Relaxed structures: VPbS2

Biaxial strain was applied to VPbS2 in the (11-20) plane. Positive strain is tensile. Indices refer to the conventional cell of the ordered crystal (P63/mmc). The atoms and the rest of the lattice relaxed, so that the only stress is the imposed one.

VPbS2 (P63/mmc), relaxed in rev-vdW-DF2 (CP2K):
{"group": "P6_3/mmc", "cell": {"a": 3.293, "c": 17.513}, "sites": [["Pb", "2a", 0, 0, 0], ["S", "4e", 0, 0, 0.1685], ["V", "2c", "1/3", "2/3", 0.25]]}

VPbS2 (P63/mmc), -1% biaxial strain in the (11-20) plane, relaxed in r2SCAN (VASP):
{"group": "Cmcm", "cell": {"a": 3.292, "b": 5.619, "c": 17.19}, "sites": [["Pb", "4a", 0, 0, 0], ["S", "8f", 0, 0.0006, 0.1677], ["V", "4c", 0, 0.3336, 0.75]]}

VPbS2 (P63/mmc), -1% biaxial strain in the (11-20) plane, relaxed in PBEsol (Quantum ESPRESSO):
{"group": "Cmcm", "cell": {"a": 3.246, "b": 5.539, "c": 17.05}, "sites": [["Pb", "4a", 0, 0, 0], ["S", "8f", 0, 0.0013, 0.1673], ["V", "4c", 0, 0.333, 0.75]]}

VPbS2 (P63/mmc), -1% biaxial strain in the (11-20) plane, relaxed in rev-vdW-DF2 (CP2K):
{"group": "Cmcm", "cell": {"a": 3.308, "b": 5.647, "c": 17.338}, "sites": [["Pb", "4a", 0, 0, 0], ["S", "8f", 0, 0.0003, 0.6679], ["V", "4c", 0, 0.3345, 0.75]]}

VPbS2 (P63/mmc), -2% biaxial strain in the (11-20) plane, relaxed in r2SCAN (VASP):
{"group": "Cmcm", "cell": {"a": 3.308, "b": 5.562, "c": 17.017}, "sites": [["Pb", "4a", 0, 0, 0], ["S", "8f", 0, 0.0012, 0.1673], ["V", "4c", 0, 0.3339, 0.75]]}

VPbS2 (P63/mmc), -2% biaxial strain in the (11-20) plane, relaxed in PBEsol (Quantum ESPRESSO):
{"group": "Cmcm", "cell": {"a": 3.264, "b": 5.483, "c": 16.878}, "sites": [["Pb", "4a", 0, 0, 0], ["S", "8f", 0, 0.0009, 0.1668], ["V", "4c", 0, 0.3345, 0.75]]}

VPbS2 (P63/mmc), -2% biaxial strain in the (11-20) plane, relaxed in rev-vdW-DF2 (CP2K):
{"group": "Cmcm", "cell": {"a": 3.326, "b": 5.59, "c": 17.163}, "sites": [["Pb", "4a", 0, 0, 0], ["S", "8f", 0, 0.0014, 0.1675], ["V", "4c", 0, 0.3339, 0.75]]}

VPbS2 (P63/mmc), -3% biaxial strain in the (11-20) plane, relaxed in r2SCAN (VASP):
{"group": "Cmcm", "cell": {"a": 3.33, "b": 5.506, "c": 16.843}, "sites": [["Pb", "4a", 0, 0, 0], ["S", "8f", 0, 0.0061, 0.1668], ["V", "4c", 0, 0.3301, 0.75]]}

VPbS2 (P63/mmc), -3% biaxial strain in the (11-20) plane, relaxed in PBEsol (Quantum ESPRESSO):
{"group": "Cmcm", "cell": {"a": 3.289, "b": 5.427, "c": 16.706}, "sites": [["Pb", "4a", 0, 0, 0], ["S", "8f", 0, 0.0048, 0.1664], ["V", "4c", 0, 0.3319, 0.75]]}

VPbS2 (P63/mmc), -3% biaxial strain in the (11-20) plane, relaxed in rev-vdW-DF2 (CP2K):
{"group": "Cmcm", "cell": {"a": 3.349, "b": 5.533, "c": 16.987}, "sites": [["Pb", "4a", 0, 0, 0], ["S", "8f", 0, 0.0075, 0.167], ["V", "4c", 0, 0.3292, 0.75]]}

VPbS2 (P63/mmc), -3% biaxial strain in the (11-20) plane, other dimensions held, relaxed in r2SCAN (VASP):
{"group": "Cmcm", "cell": {"a": 3.277, "b": 5.506, "c": 16.843}, "sites": [["Pb", "4a", 0, 0, 0], ["S", "8f", 0, 0.0059, 0.1665], ["V", "4c", 0, 0.3295, 0.75]]}

VPbS2 (P63/mmc), -3% biaxial strain in the (11-20) plane, other dimensions held, relaxed in PBEsol (Quantum ESPRESSO):
{"group": "Cmcm", "cell": {"a": 3.23, "b": 5.427, "c": 16.706}, "sites": [["Pb", "4a", 0, 0, 0], ["S", "8f", 0, 0.0056, 0.166], ["V", "4c", 0, 0.3299, 0.75]]}

VPbS2 (P63/mmc), -3% biaxial strain in the (11-20) plane, other dimensions held, relaxed in rev-vdW-DF2 (CP2K):
{"group": "Cmcm", "cell": {"a": 3.293, "b": 5.533, "c": 16.987}, "sites": [["Pb", "4a", 0, 0, 0], ["S", "8f", 0, 0.006, 0.1667], ["V", "4c", 0, 0.3295, 0.75]]}
